Relaxed structures: Mg2IrCu3

In Mg2IrCu3, a fraction x of the Mg atoms was replaced by Hg. Every composition used one cell of 12 atoms with 4 of these sites, and the atoms and the lattice relaxed.

Mg2IrCu3 (R-3m), relaxed in BEEF-vdW (VASP):
{"group": "R-3m", "cell": {"a": 4.906, "c": 13.137}, "sites": [["Cu", "9d", 0, 0.5, 0.5], ["Ir", "3a", 0, 0, 0], ["Mg", "6c", 0, 0, 0.3714]]}

Mg2IrCu3 (R-3m), relaxed in r2SCAN+rVV10 (our DFT code):
{"group": "R-3m", "cell": {"a": 4.806, "c": 12.886}, "sites": [["Cu", "9d", 0, 0.5, 0.5], ["Ir", "3a", 0, 0, 0], ["Mg", "6c", 0, 0, 0.3722]]}

Mg2IrCu3 (R-3m), relaxed in HISS (our DFT code):
{"group": "R-3m", "cell": {"a": 4.832, "c": 13.105}, "sites": [["Cu", "9d", 0, 0.5, 0.5], ["Ir", "3a", 0, 0, 0], ["Mg", "6c", 0, 0, 0.3705]]}

Mg3HgIr2Cu6 (R3m), relaxed in PBEsol (our DFT code):
{"group": "R3m", "cell": {"a": 4.834, "c": 25.726}, "sites": [["Cu", "9b", 0.0007, 0.5003, 0.251], ["Cu", "9b", 0.167, 0.3341, 0.0828], ["Hg", "3a", 0, 0, 0.811], ["Ir", "3a", 0, 0, 0.0001], ["Ir", "3a", 0, 0, 0.5012], ["Mg", "3a", 0, 0, 0.1851], ["Mg", "3a", 0, 0, 0.314], ["Mg", "3a", 0, 0, 0.6871]]}

Mg3HgIr2Cu6 (R3m), relaxed in BEEF-vdW (VASP):
{"group": "R3m", "cell": {"a": 4.94, "c": 26.333}, "sites": [["Cu", "9b", 0.0012, 0.5006, 0.251], ["Cu", "9b", 0.1673, 0.3346, 0.082], ["Hg", "3a", 0, 0, 0.1883], ["Ir", "3a", 0, 0, 0.4986], ["Ir", "3a", 0, 0, 0.9999], ["Mg", "3a", 0, 0, 0.3139], ["Mg", "3a", 0, 0, 0.6855], ["Mg", "3a", 0, 0, 0.8148]]}

MgHgIrCu3 (R3m), relaxed in r2SCAN (our DFT code):
{"group": "R3m", "cell": {"a": 4.86, "c": 13.012}, "sites": [["Cu", "9b", 0.1667, 0.3333, 0.8319], ["Hg", "3a", 0, 0, 0.3783], ["Ir", "3a", 0, 0, 0.9968], ["Mg", "3a", 0, 0, 0.6293]]}

MgHgIrCu3 (R3m), relaxed in PBEsol (our DFT code):
{"group": "R3m", "cell": {"a": 4.847, "c": 12.896}, "sites": [["Cu", "9b", 0.1667, 0.3333, 0.8322], ["Hg", "3a", 0, 0, 0.3774], ["Ir", "3a", 0, 0, 0.9976], ["Mg", "3a", 0, 0, 0.6283]]}

MgHgIrCu3 (R3m), relaxed in LDA (VASP):
{"group": "R3m", "cell": {"a": 4.801, "c": 12.83}, "sites": [["Cu", "9b", 0.1667, 0.3334, 0.8321], ["Hg", "3a", 0, 0, 0.3785], ["Ir", "3a", 0, 0, 0.9972], ["Mg", "3a", 0, 0, 0.6279]]}

MgHgIrCu3 (R3m), relaxed in BEEF-vdW (VASP):
{"group": "R3m", "cell": {"a": 4.968, "c": 13.216}, "sites": [["Cu", "9b", 0.0002, 0.5001, 0.4991], ["Hg", "3a", 0, 0, 0.3758], ["Ir", "3a", 0, 0, 0.9973], ["Mg", "3a", 0, 0, 0.6295]]}

MgHgIrCu3 (R3m), relaxed in r2SCAN+rVV10 (our DFT code):
{"group": "R3m", "cell": {"a": 4.839, "c": 12.958}, "sites": [["Cu", "9b", 0.1667, 0.3334, 0.8319], ["Hg", "3a", 0, 0, 0.3786], ["Ir", "3a", 0, 0, 0.9969], ["Mg", "3a", 0, 0, 0.6289]]}

MgHgIrCu3 (R3m), relaxed in HISS (our DFT code):
{"group": "R3m", "cell": {"a": 4.873, "c": 13.119}, "sites": [["Cu", "9b", 0.1668, 0.3336, 0.8343], ["Hg", "3a", 0, 0, 0.625], ["Ir", "3a", 0, 0, 0.0024], ["Mg", "3a", 0, 0, 0.3698]]}

MgHgIrCu3 (R3m), relaxed in HSE06 (our DFT code):
{"group": "R3m", "cell": {"a": 4.886, "c": 13.119}, "sites": [["Cu", "9b", 0.1668, 0.3336, 0.8343], ["Hg", "3a", 0, 0, 0.6248], ["Ir", "3a", 0, 0, 0.0024], ["Mg", "3a", 0, 0, 0.3698]]}

MgHg3Ir2Cu6 (R3m), relaxed in PBEsol (our DFT code):
{"group": "R3m", "cell": {"a": 4.848, "c": 26.083}, "sites": [["Cu", "9b", 0.0002, 0.5001, 0.251], ["Cu", "9b", 0.1667, 0.3335, 0.083], ["Hg", "3a", 0, 0, 0.1911], ["Hg", "3a", 0, 0, 0.3138], ["Hg", "3a", 0, 0, 0.8067], ["Ir", "3a", 0, 0, 0.0009], ["Ir", "3a", 0, 0, 0.5003], ["Mg", "3a", 0, 0, 0.6853]]}

MgHg3Ir2Cu6 (R3m), relaxed in BEEF-vdW (VASP):
{"group": "R3m", "cell": {"a": 4.988, "c": 26.726}, "sites": [["Cu", "9b", 0.0007, 0.5003, 0.2513], ["Cu", "9b", 0.1668, 0.3336, 0.0826], ["Hg", "3a", 0, 0, 0.1904], ["Hg", "3a", 0, 0, 0.3149], ["Hg", "3a", 0, 0, 0.8071], ["Ir", "3a", 0, 0, 0.001], ["Ir", "3a", 0, 0, 0.5003], ["Mg", "3a", 0, 0, 0.6847]]}

Hg2IrCu3 (R-3m), relaxed in r2SCAN (our DFT code):
{"group": "R-3m", "cell": {"a": 4.873, "c": 13.346}, "sites": [["Cu", "9d", 0, 0.5, 0.5], ["Hg", "6c", 0, 0, 0.3813], ["Ir", "3a", 0, 0, 0]]}

Hg2IrCu3 (R-3m), relaxed in PBEsol (our DFT code):
{"group": "R-3m", "cell": {"a": 4.849, "c": 13.188}, "sites": [["Cu", "9d", 0, 0.5, 0.5], ["Hg", "6c", 0, 0, 0.3804], ["Ir", "3a", 0, 0, 0]]}

Hg2IrCu3 (R-3m), relaxed in LDA (VASP):
{"group": "R-3m", "cell": {"a": 4.808, "c": 13.142}, "sites": [["Cu", "9d", 0, 0.5, 0.5], ["Hg", "6c", 0, 0, 0.3815], ["Ir", "3a", 0, 0, 0]]}

Hg2IrCu3 (R-3m), relaxed in BEEF-vdW (VASP):
{"group": "R-3m", "cell": {"a": 5.004, "c": 13.525}, "sites": [["Cu", "9d", 0, 0.5, 0.5], ["Hg", "6c", 0, 0, 0.379], ["Ir", "3a", 0, 0, 0]]}

Hg2IrCu3 (R-3m), relaxed in r2SCAN+rVV10 (our DFT code):
{"group": "R-3m", "cell": {"a": 4.849, "c": 13.268}, "sites": [["Cu", "9d", 0, 0.5, 0.5], ["Hg", "6c", 0, 0, 0.3814], ["Ir", "3a", 0, 0, 0]]}

Hg2IrCu3 (R-3m), relaxed in HISS (our DFT code):
{"group": "R-3m", "cell": {"a": 4.876, "c": 13.406}, "sites": [["Cu", "9d", 0, 0.5, 0.5], ["Hg", "6c", 0, 0, 0.3786], ["Ir", "3a", 0, 0, 0]]}

Hg2IrCu3 (R-3m), relaxed in HSE06 (our DFT code):
{"group": "R-3m", "cell": {"a": 4.892, "c": 13.424}, "sites": [["Cu", "9d", 0, 0.5, 0.5], ["Hg", "6c", 0, 0, 0.379], ["Ir", "3a", 0, 0, 0]]}
